Relaxed structures: Cu2ZnSiS2Te2

In Cu2ZnSiS2Te2, a fraction x of the Cu atoms was replaced by Ag. Every composition used one cell of 8 atoms with 2 of these sites, and the atoms and the lattice relaxed.

Cu2ZnSiS2Te2 (Fmm2), relaxed in N12 (VASP):
{"group": "Fmm2", "cell": {"a": 7.78, "b": 7.997, "c": 11.133}, "sites": [["Cu", "8b", 0.25, 0.25, 0.4997], ["S", "8d", 0.2278, 0, 0.5997], ["Si", "4a", 0, 0, 0.7109], ["Te", "8c", 0, 0.2407, 0.851], ["Zn", "4a", 0, 0, 0.2122]]}

CuAgZnSiS2Te2 (C2), relaxed in PBEsol (GPAW):
{"group": "C2", "cell": {"a": 7.853, "b": 11.405, "c": 5.611, "beta": 133.15}, "sites": [["Ag", "2b", 0, 0.0031, 0.5], ["Cu", "2b", 0, 0.4972, 0.5], ["S", "4c", 0.2139, 0.6036, 0.9663], ["Si", "2a", 0, 0.7127, 0], ["Te", "4c", 0.2474, 0.346, 0.5147], ["Zn", "2a", 0, 0.2117, 0]]}

CuAgZnSiS2Te2 (C2), relaxed in r2SCAN (VASP):
{"group": "C2", "cell": {"a": 7.916, "b": 11.526, "c": 5.645, "beta": 133.04}, "sites": [["Ag", "2b", 0, 0.0035, 0.5], ["Cu", "2b", 0, 0.4968, 0.5], ["S", "4c", 0.2096, 0.605, 0.9635], ["Si", "2a", 0, 0.7113, 0], ["Te", "4c", 0.2495, 0.3443, 0.5194], ["Zn", "2a", 0, 0.2137, 0]]}

CuAgZnSiS2Te2 (C2), relaxed in N12 (VASP):
{"group": "C2", "cell": {"a": 7.86, "b": 11.501, "c": 5.609, "beta": 133.18}, "sites": [["Ag", "2b", 0, 0.9993, 0.5], ["Cu", "2b", 0, 0.4994, 0.5], ["S", "4c", 0.2103, 0.6059, 0.9677], ["Si", "2a", 0, 0.711, 0], ["Te", "4c", 0.2489, 0.3439, 0.5222], ["Zn", "2a", 0, 0.2146, 0]]}

Ag2ZnSiS2Te2 (Fmm2), relaxed in HSE06 (VASP):
{"group": "Fmm2", "cell": {"a": 7.871, "b": 8.365, "c": 12.357}, "sites": [["Ag", "8b", 0.25, 0.25, 0.4972], ["S", "8d", 0.2266, 0, 0.6139], ["Si", "4a", 0, 0, 0.7131], ["Te", "8c", 0, 0.2377, 0.8357], ["Zn", "4a", 0, 0, 0.2171]]}

Ag2ZnSiS2Te2 (Fmm2), relaxed in PBEsol (GPAW):
{"group": "Fmm2", "cell": {"a": 7.798, "b": 8.303, "c": 12.043}, "sites": [["Ag", "8b", 0.25, 0.25, 0.4988], ["S", "8d", 0.2309, 0, 0.6104], ["Si", "4a", 0, 0, 0.7141], ["Te", "8c", 0, 0.2415, 0.8385], ["Zn", "4a", 0, 0, 0.2145]]}

Ag2ZnSiS2Te2 (Fmm2), relaxed in N12 (VASP):
{"group": "Fmm2", "cell": {"a": 7.804, "b": 8.283, "c": 12.2}, "sites": [["Ag", "8b", 0.25, 0.25, 0.4976], ["S", "8d", 0.227, 0, 0.6132], ["Si", "4a", 0, 0, 0.7125], ["Te", "8c", 0, 0.2381, 0.8365], ["Zn", "4a", 0, 0, 0.2169]]}
